Relaxed structures: Ge2BiGaTe5

One point defect at a time was put into Ge2BiGaTe5: Ge vacancy (site 2 of 2); Bi vacancy. The perfect cell has 36 atoms. Its lattice was held, and the atoms relaxed.

A neutral Ge vacancy (site 2 of 2) in Ge2BiGaTe5 (R3m), 36-atom cell, relaxed in r2SCAN+rVV10:
{"group": "R3m", "cell": {"a": 8.342, "c": 52.326}, "sites": [["Bi", "3a", 0, 0, 0.8038], ["Bi", "9b", 0.167, 0.334, 0.1385], ["Ga", "3a", 0, 0, 0.3935], ["Ga", "9b", 0.1679, 0.3358, 0.7299], ["Ge", "3a", 0, 0, 0.6015], ["Ge", "9b", 0.1692, 0.3384, 0.9271], ["Ge", "9b", 0.1718, 0.3435, 0.3287], ["Te", "3a", 0, 0, 0.0962], ["Te", "3a", 0, 0, 0.3026], ["Te", "3a", 0, 0, 0.5066], ["Te", "3a", 0, 0, 0.703], ["Te", "3a", 0, 0, 0.9008], ["Te", "9b", 0.0017, 0.5008, 0.5062], ["Te", "9b", 0.0017, 0.5009, 0.096], ["Te", "9b", 0.0055, 0.5027, 0.7022], ["Te", "9b", 0.1669, 0.3337, 0.6353], ["Te", "9b", 0.1695, 0.339, 0.2347]]}

A neutral Ge vacancy (site 2 of 2) in Ge2BiGaTe5 (R3m), 36-atom cell, relaxed in rVV10:
{"group": "R3m", "cell": {"a": 8.54, "c": 53.249}, "sites": [["Bi", "3a", 0, 0, 0.3042], ["Bi", "9b", 0.1671, 0.3341, 0.6397], ["Ga", "3a", 0, 0, 0.8923], ["Ga", "9b", 0.1671, 0.3342, 0.2311], ["Ge", "3a", 0, 0, 0.1001], ["Ge", "9b", 0.1686, 0.3371, 0.4252], ["Ge", "9b", 0.1717, 0.3434, 0.8281], ["Te", "3a", 0, 0, 0.008], ["Te", "3a", 0, 0, 0.2035], ["Te", "3a", 0, 0, 0.3986], ["Te", "3a", 0, 0, 0.5981], ["Te", "3a", 0, 0, 0.802], ["Te", "9b", 0.0024, 0.5012, 0.0071], ["Te", "9b", 0.0027, 0.5014, 0.5975], ["Te", "9b", 0.009, 0.5045, 0.2026], ["Te", "9b", 0.1684, 0.3368, 0.1349], ["Te", "9b", 0.1699, 0.3398, 0.7328]]}

A neutral Bi vacancy in Ge2BiGaTe5 (R3m), 36-atom cell, relaxed in r2SCAN+rVV10:
{"group": "R3m", "cell": {"a": 8.342, "c": 52.326}, "sites": [["Bi", "9b", 0.0094, 0.5047, 0.308], ["Ga", "3a", 0, 0, 0.9012], ["Ga", "9b", 0.0045, 0.5022, 0.8977], ["Ge", "3a", 0, 0, 0.0945], ["Ge", "3a", 0, 0, 0.4989], ["Ge", "9b", 0.0004, 0.5002, 0.0945], ["Ge", "9b", 0.1668, 0.3336, 0.8307], ["Te", "3a", 0, 0, 0.007], ["Te", "3a", 0, 0, 0.2002], ["Te", "3a", 0, 0, 0.4005], ["Te", "3a", 0, 0, 0.5944], ["Te", "3a", 0, 0, 0.8021], ["Te", "9b", 0.0009, 0.5005, 0.4004], ["Te", "9b", 0.0028, 0.5014, 0.2005], ["Te", "9b", 0.025, 0.5125, 0.0043], ["Te", "9b", 0.1667, 0.3334, 0.1355], ["Te", "9b", 0.1684, 0.3368, 0.9268]]}

A neutral Bi vacancy in Ge2BiGaTe5 (R3m), 36-atom cell, relaxed in rVV10:
{"group": "R3m", "cell": {"a": 8.54, "c": 53.249}, "sites": [["Bi", "9b", 0.008, 0.504, 0.3079], ["Ga", "3a", 0, 0, 0.9053], ["Ga", "9b", 0.0027, 0.5014, 0.898], ["Ge", "3a", 0, 0, 0.0914], ["Ge", "3a", 0, 0, 0.4995], ["Ge", "9b", 0.1669, 0.3337, 0.4251], ["Ge", "9b", 0.1669, 0.3338, 0.8298], ["Te", "3a", 0, 0, 0.0073], ["Te", "3a", 0, 0, 0.2022], ["Te", "3a", 0, 0, 0.3979], ["Te", "3a", 0, 0, 0.5973], ["Te", "3a", 0, 0, 0.8017], ["Te", "9b", 0.0003, 0.5002, 0.2027], ["Te", "9b", 0.0022, 0.5011, 0.3975], ["Te", "9b", 0.031, 0.5155, 0.0046], ["Te", "9b", 0.1671, 0.3343, 0.1352], ["Te", "9b", 0.1699, 0.3399, 0.9298]]}
